Relaxed structures: Sn3Si15Ge17Sb

A second Sb atom was put on Ge sites at different distances from the first, in Sb-doped SnSi5Ge6. All runs used one cell of 36 atoms, in which the atoms and the lattice relaxed.

Sn3Si15Ge17Sb (R3m), spin-polarized, relaxed in PBE:
{"group": "R3m", "cell": {"a": 12.143, "c": 19.787}, "sites": [["Ge", "3a", 0, 0, 0.5089], ["Ge", "3a", 0, 0, 0.8434], ["Ge", "9b", 0.2121, 0.4241, 0.6644], ["Ge", "9b", 0.2126, 0.4251, 0.9996], ["Ge", "9b", 0.2141, 0.4282, 0.3313], ["Ge", "18c", 0.0005, 0.3364, 0.165], ["Sb", "3a", 0, 0, 0.1775], ["Si", "9b", 0.2118, 0.4237, 0.8768], ["Si", "9b", 0.2201, 0.4401, 0.5415], ["Si", "9b", 0.2204, 0.4408, 0.208], ["Si", "18c", 0.001, 0.3343, 0.3749], ["Sn", "3a", 0, 0, 0.0336], ["Sn", "3a", 0, 0, 0.3735], ["Sn", "3a", 0, 0, 0.7086]]}

Sn3Si15Ge16Sb2 (Cm), close pair, relaxed in PBE:
{"group": "Cm", "cell": {"a": 14.957, "b": 12.247, "c": 9.644, "beta": 105.0}, "sites": [["Ge", "2a", 0.1231, 0, 0.2415], ["Ge", "2a", 0.1555, 0, 0.8443], ["Ge", "2a", 0.4561, 0, 0.9033], ["Ge", "2a", 0.4897, 0, 0.5091], ["Ge", "4b", 0.0038, 0.1715, 0.5021], ["Ge", "4b", 0.1071, 0.3143, 0.2091], ["Ge", "4b", 0.1649, 0.3307, 0.8302], ["Ge", "4b", 0.2759, 0.1757, 0.5438], ["Ge", "4b", 0.336, 0.1624, 0.1664], ["Ge", "4b", 0.4427, 0.3177, 0.8795], ["Sb", "2a", 0.2862, 0.5, 0.5734], ["Sb", "2a", 0.3194, 0.5, 0.1766], ["Si", "2a", 0.0734, 0.5, 0.7665], ["Si", "2a", 0.2386, 0, 0.1024], ["Si", "2a", 0.42, 0.5, 0.4458], ["Si", "4b", 0.0682, 0.1691, 0.762], ["Si", "4b", 0.1259, 0.1657, 0.3767], ["Si", "4b", 0.2303, 0.3152, 0.0881], ["Si", "4b", 0.2921, 0.3206, 0.7163], ["Si", "4b", 0.4024, 0.1686, 0.4279], ["Si", "4b", 0.4585, 0.1655, 0.0408], ["Sn", "2a", 0.1155, 0.5, 0.3553], ["Sn", "2a", 0.2917, 0, 0.7107], ["Sn", "2a", 0.4654, 0.5, 0.0348]]}

Sn3Si15Ge16Sb2 (Cm), middle pair, relaxed in PBE:
{"group": "Cm", "cell": {"a": 14.951, "b": 12.242, "c": 9.649, "beta": 104.98}, "sites": [["Ge", "2a", 0.0095, 0.5, 0.4951], ["Ge", "2a", 0.2123, 0, 0.4248], ["Ge", "2a", 0.3471, 0.5, 0.154], ["Ge", "2a", 0.375, 0.5, 0.7587], ["Ge", "4b", 0.0586, 0.1794, 0.125], ["Ge", "4b", 0.166, 0.3348, 0.831], ["Ge", "4b", 0.2239, 0.3178, 0.4569], ["Ge", "4b", 0.3326, 0.17, 0.1709], ["Ge", "4b", 0.3919, 0.1823, 0.7857], ["Ge", "4b", 0.4969, 0.332, 0.499], ["Sb", "2a", 0.0476, 0.5, 0.0983], ["Sb", "2a", 0.1785, 0, 0.8209], ["Si", "2a", 0.0879, 0, 0.5454], ["Si", "2a", 0.2596, 0.5, 0.8985], ["Si", "2a", 0.4205, 0, 0.2418], ["Si", "4b", 0.0418, 0.3221, 0.9509], ["Si", "4b", 0.0965, 0.3294, 0.5708], ["Si", "4b", 0.2081, 0.1673, 0.2916], ["Si", "4b", 0.2708, 0.1823, 0.9115], ["Si", "4b", 0.3739, 0.3343, 0.6238], ["Si", "4b", 0.4316, 0.3301, 0.2392], ["Sn", "2a", 0.0328, 0, 0.9646], ["Sn", "2a", 0.2217, 0.5, 0.3067], ["Sn", "2a", 0.3724, 0, 0.6285]]}

Sn3Si15Ge16Sb2 (R3m), far pair, relaxed in PBE:
{"group": "R3m", "cell": {"a": 12.236, "c": 19.741}, "sites": [["Ge", "3a", 0, 0, 0.8423], ["Ge", "9b", 0.2106, 0.4212, 0.9994], ["Ge", "9b", 0.2123, 0.4246, 0.6649], ["Ge", "9b", 0.2126, 0.4253, 0.3327], ["Ge", "18c", 0.0036, 0.3355, 0.4983], ["Sb", "3a", 0, 0, 0.1801], ["Sb", "3a", 0, 0, 0.5099], ["Si", "9b", 0.2112, 0.4224, 0.8763], ["Si", "9b", 0.2119, 0.4238, 0.2097], ["Si", "9b", 0.2202, 0.4404, 0.5414], ["Si", "18c", 0.0003, 0.3343, 0.375], ["Sn", "3a", 0, 0, 0.035], ["Sn", "3a", 0, 0, 0.3637], ["Sn", "3a", 0, 0, 0.7058]]}
